Relaxed structures: CaYSe2F

Films of CaYSe2F with (100) faces were cut to different thicknesses. Each has the bulk's composition, and bare surfaces. Indices refer to the conventional cell of the ordered crystal (P4/nmm). The in-plane lattice was held at the bulk's, and all atoms relaxed.

CaYSe2F (P4/nmm), relaxed in PBEsol:
{"group": "P4/nmm", "origin": 2, "cell": {"a": 3.957, "c": 14.112}, "sites": [["Ca", "2c", 0.25, 0.25, 0.9104], ["F", "2a", 0.25, 0.75, 0], ["Se", "2c", 0.25, 0.25, 0.1882], ["Se", "2c", 0.25, 0.25, 0.5897], ["Y", "2c", 0.25, 0.25, 0.3723]]}

CaYSe2F (P4/nmm), relaxed in r2SCAN+D3(BJ)-ATM:
{"group": "P4/nmm", "origin": 2, "cell": {"a": 3.987, "c": 14.147}, "sites": [["Ca", "2c", 0.25, 0.25, 0.9109], ["F", "2a", 0.25, 0.75, 0], ["Se", "2c", 0.25, 0.25, 0.1874], ["Se", "2c", 0.25, 0.25, 0.5909], ["Y", "2c", 0.25, 0.25, 0.3713]]}

The (100) surface of CaYSe2F (P4/nmm), 4.0 Å film, relaxed in r2SCAN:
10
Lattice="4.0029 0 0 0 14.2142 0 0 0 14.9783" pbc="T T F"
Se 0 7.97 5.953
Se 0 3.12 6.271
F 2.001 13.642 6.672
Y 0 5.511 7.323
Ca 2.001 1.485 7.483
Ca 0 12.73 7.495
Y 2.001 8.703 7.656
F 0 0.572 8.307
Se 2.001 11.094 8.708
Se 2.001 6.245 9.026

The (100) surface of CaYSe2F (P4/nmm), 4.0 Å film, relaxed in PBEsol:
10
Lattice="3.9566 0 0 0 14.1125 0 0 0 14.9783" pbc="T T F"
Se 0 7.925 5.966
Se 0 3.103 6.227
F 1.978 13.524 6.681
Y 0 5.473 7.302
Ca 1.978 1.48 7.447
Ca 0 12.633 7.532
Y 1.978 8.639 7.677
F 0 0.588 8.297
Se 1.978 11.009 8.751
Se 1.978 6.188 9.013

The (100) surface of CaYSe2F (P4/nmm), 4.0 Å film, relaxed in r2SCAN+D3(BJ)-ATM:
10
Lattice="3.987 0 0 0 14.1452 0 0 0 14.9783" pbc="T T F"
Se 0 7.963 5.965
Se 0 3.099 6.224
F 1.993 13.565 6.673
Y 0 5.481 7.29
Ca 1.993 1.483 7.469
Ca 0 12.662 7.509
Y 1.993 8.664 7.688
F 0 0.58 8.305
Se 1.993 11.046 8.754
Se 1.993 6.182 9.013

The (100) surface of CaYSe2F (P4/nmm), 5.9 Å film, relaxed in r2SCAN:
15
Lattice="4.0029 0 0 0 14.2142 0 0 0 16.9565" pbc="T T F"
F 2.001 13.729 6.116
Se 0 2.824 6.307
Se 0 8.18 6.443
Y 0 5.43 6.583
Ca 0 13.095 6.741
F 0 0.332 8.478
Ca 2.001 1.974 8.478
Se 2.001 5.563 8.478
Y 2.001 8.713 8.478
Se 2.001 11.482 8.478
Ca 0 13.095 10.216
Y 0 5.43 10.374
Se 0 8.18 10.513
Se 0 2.824 10.65
F 2.001 13.729 10.84

The (100) surface of CaYSe2F (P4/nmm), 5.9 Å film, relaxed in PBEsol:
15
Lattice="3.9566 0 0 0 14.1125 0 0 0 16.9565" pbc="T T F"
F 1.978 13.487 5.976
Se 0 2.812 6.312
Se 0 8.146 6.455
Y 0 5.425 6.595
Ca 0 13.011 6.73
F 0 0.331 8.478
Ca 1.978 2.129 8.478
Se 1.978 5.509 8.478
Y 1.978 8.638 8.478
Se 1.978 11.393 8.478
Ca 0 13.011 10.227
Y 0 5.425 10.361
Se 0 8.146 10.501
Se 0 2.812 10.645
F 1.978 13.487 10.981

The (100) surface of CaYSe2F (P4/nmm), 5.9 Å film, relaxed in r2SCAN+D3(BJ)-ATM:
15
Lattice="3.987 0 0 0 14.1452 0 0 0 16.9565" pbc="T T F"
F 1.993 13.675 6.115
Se 0 2.795 6.302
Se 0 8.148 6.442
Y 0 5.4 6.581
Ca 0 13.035 6.74
F 0 0.336 8.478
Ca 1.993 1.955 8.478
Se 1.993 5.524 8.478
Y 1.993 8.67 8.478
Se 1.993 11.434 8.478
Ca 0 13.035 10.217
Y 0 5.4 10.376
Se 0 8.148 10.515
Se 0 2.795 10.655
F 1.993 13.675 10.841

The (100) surface of CaYSe2F (P4/nmm), 7.9 Å film, relaxed in r2SCAN:
20
Lattice="4.0029 0 0 0 14.2142 0 0 0 18.9348" pbc="T T F"
Se 0 7.173 6.127
Se 0 2.341 6.456
F 2.001 13.549 6.595
Ca 0 12.571 6.993
Y 0 4.677 7.589
Y 2.001 8.277 7.685
Ca 2.001 1.066 8.129
Se 2.001 10.98 8.408
F 0 14.028 8.619
Se 2.001 5.779 9.074
Se 0 8.435 9.861
F 2.001 0.186 10.316
Se 0 3.234 10.527
Ca 0 13.148 10.806
Y 0 5.938 11.25
Y 2.001 9.537 11.346
Ca 2.001 1.643 11.942
F 0 0.665 12.34
Se 2.001 11.873 12.479
Se 2.001 7.041 12.808

The (100) surface of CaYSe2F (P4/nmm), 7.9 Å film, relaxed in PBEsol:
20
Lattice="3.9566 0 0 0 14.1125 0 0 0 18.9348" pbc="T T F"
Se 0 7.063 6.168
Se 0 2.304 6.456
F 1.978 13.385 6.606
Ca 0 12.427 7.047
Y 0 4.601 7.657
Y 1.978 8.192 7.696
Ca 1.978 1.044 8.114
Se 1.978 10.883 8.502
F 0 13.909 8.623
Se 1.978 5.756 9.108
Se 0 8.357 9.827
F 1.978 0.204 10.312
Se 0 3.229 10.433
Ca 0 13.068 10.821
Y 0 5.921 11.238
Y 1.978 9.512 11.278
Ca 1.978 1.686 11.888
F 0 0.728 12.329
Se 1.978 11.808 12.478
Se 1.978 7.049 12.767

The (100) surface of CaYSe2F (P4/nmm), 7.9 Å film, relaxed in r2SCAN+D3(BJ)-ATM:
20
Lattice="3.987 0 0 0 14.1452 0 0 0 18.9348" pbc="T T F"
Se 0 7.219 6.134
Se 0 2.344 6.424
F 1.993 13.513 6.613
Ca 0 12.549 7.013
Y 0 4.686 7.529
Y 1.993 8.289 7.721
Ca 1.993 1.116 8.161
Se 1.993 10.981 8.486
F 0 14.01 8.624
Se 1.993 5.753 9.046
Se 0 8.392 9.889
F 1.993 0.135 10.311
Se 0 3.164 10.448
Ca 0 13.029 10.773
Y 0 5.856 11.214
Y 1.993 9.46 11.406
Ca 1.993 1.596 11.922
F 0 0.632 12.322
Se 1.993 11.801 12.511
Se 1.993 6.927 12.801
